Ti3TaCo4 (R-3m)

The starting structure is a calculated one from the Alexandria database (agm005917412).

We optimised the atoms and lattice with plane-wave PBEsol in VASP, keeping the symmetry. For comparison we relaxed it with the machine-learned potential PET-OMat-S and r2SCAN (VASP).

Computing times, on virtual CPUs of a shared Intel Xeon server
Method | k-points | One run
PBEsol (VASP) | 10×10×10 | not given
r2SCAN (VASP) | 10×10×10 | not given
PET-OMat-S | n/a | under 1 s on 1 CPU
PBEsol+DMFT (w2dynamics) | 10×10×10 | 8.8 min on 16 CPUs
One run is the wall time to compute the 8-atom cell from scratch, at fixed geometry with those k-points, plus any analysis of its bands, orbitals and charges, which differs between methods. DMFT's k-points and times are for primitive cells, which can have fewer atoms, and one run covers its bands and all the iterations of its loop.

A machine-learned potential finds that this structure, once disturbed, distorts and gains at least 6 meV per atom. The properties listed below are for a state with no moment on Co. The density of states is a broadened average over interpolated bands, and can be 20% or more from the value at the Fermi level itself. The k-mesh alone can make changes of about 3% in the density of states, so its trend here is hardly resolved. A review of the runs doubts the density of states from r2SCAN (VASP), as a missing or small moment may come from starting with too little spin, or none.

{"space_group": "R-3m (No. 166, hexagonal axes)", "abc_angstrom": [4.106, 4.106, 21.157], "angles": [90, 90, 120], "sites": [["Ti", "3a", 0, 0, 0], ["Ti", "6c", 0, 0, 0.2486], ["Co", "6c", 0, 0, 0.1133], ["Co", "6c", 0, 0, 0.3719], ["Ta", "3b", 0, 0, 0.5]]}

At 0 K, PET-OMat-S finds it unstable, with imaginary vibration in a supercell of 32 atoms (down to 69i cm⁻¹).

Formation energy (eV/atom): PBEsol gives −0.340, PET-OMat-S gives −0.317, r2SCAN gives −0.213
Volume per atom (Å³): PBEsol gives 12.87, PET-OMat-S gives 13.46, r2SCAN gives 13.17
Bulk modulus (GPa): PET-OMat-S gives 168
Density of states at E_F (states/eV per atom): PBEsol gives 1.04, r2SCAN gives 0.89

It has no band gap in PBEsol, and the states at the Fermi level are mainly Co d and Ti d. The hybrid HSE06 in the program VASP has no result, as it failed a test of convergence. Dynamical mean-field theory (PBEsol+DMFT in w2dynamics; U = 7.3 eV and J = 0.88 eV on Co d; U = 3.7 eV and J = 0.57 eV on Ti d) describes the paramagnet at 600 K. Such results depend on U and J. The paramagnet is a Fermi liquid. It has a mass enhancement of 1.4 and no large unscreened d moment.